ScAl3Si2O10 (Pnn2)

This crystal was derived from Al2SiO5 (Pnnm) by replacing 25% of the Al by Ga in an ordered pattern, then replacing Ga by Sc.

r2SCAN: meta-GGA DFT (our DFT code), gave the structure
HSE06: hybrid DFT (our DFT code), at the r2SCAN geometry
PBEsol: plane-wave DFT (our DFT code), relaxed for itself

Computing times, on virtual CPUs of a shared Intel Xeon server
Method | k-points | One run
r2SCAN (our DFT code) | 3×3×4 | 2.8 min on 2 CPUs
PBEsol (our DFT code) | 3×3×4 | 4.2 min on 1 CPU
r2SCAN+rVV10 (our DFT code) | 3×3×4 | 2.6 min on 1 CPU
r2SCAN0 (VASP) | 2×2×2 | not given
HSE06 (our DFT code) | 2×2×2 | 5.5 min on 1 CPU
One run is the wall time to compute the 32-atom cell from scratch, at fixed geometry with those k-points, plus any analysis of its bands, orbitals and charges, which differs between methods.

data_ScAl3Si2O10
_symmetry_space_group_name_H-M 'Pnn2'
_symmetry_Int_Tables_number 34
_cell_length_a 7.893
_cell_length_b 8.008
_cell_length_c 5.753
_cell_angle_alpha 90
_cell_angle_beta 90
_cell_angle_gamma 90
loop_
_atom_site_label
_atom_site_fract_x
_atom_site_fract_y
_atom_site_fract_z
O1 0.0765 0.1433 0.9779
O2 0.1047 0.6003 0.0052
O3 0.0768 0.1417 0.5194
O4 0.7619 0.1331 0.2358
O5 0.262 0.3596 0.2631
Sc1 0 0 0.2387
Al1 0 0 0.7547
Al2 0.6284 0.1368 0.4984
Si1 0.2481 0.7487 0.0036

Sc has 6 O at 1.98 to 2.16 Å; Si has 4 O at 1.63 to 1.65 Å.

Band gap (eV): r2SCAN gives 5.63, HSE06 gives 6.78, PBEsol gives 4.93
Formation energy (eV/atom): r2SCAN gives −3.259, PBEsol gives −3.064
Volume per atom (Å³): r2SCAN gives 11.36, PBEsol gives 11.40
Harmonic-mean electron mass (m_e): r2SCAN gives 0.646
Harmonic-mean hole mass (m_e): r2SCAN gives 3.37
Mean electronic permittivity: r2SCAN gives 2.82, PBEsol gives 3.01

In r2SCAN the gap is direct; the valence edge is mainly O p.

At 0 K, r2SCAN finds it unstable, with imaginary vibration at the zone centre (down to 78i cm⁻¹), though PBEsol finds no imaginary vibration at the zone centre.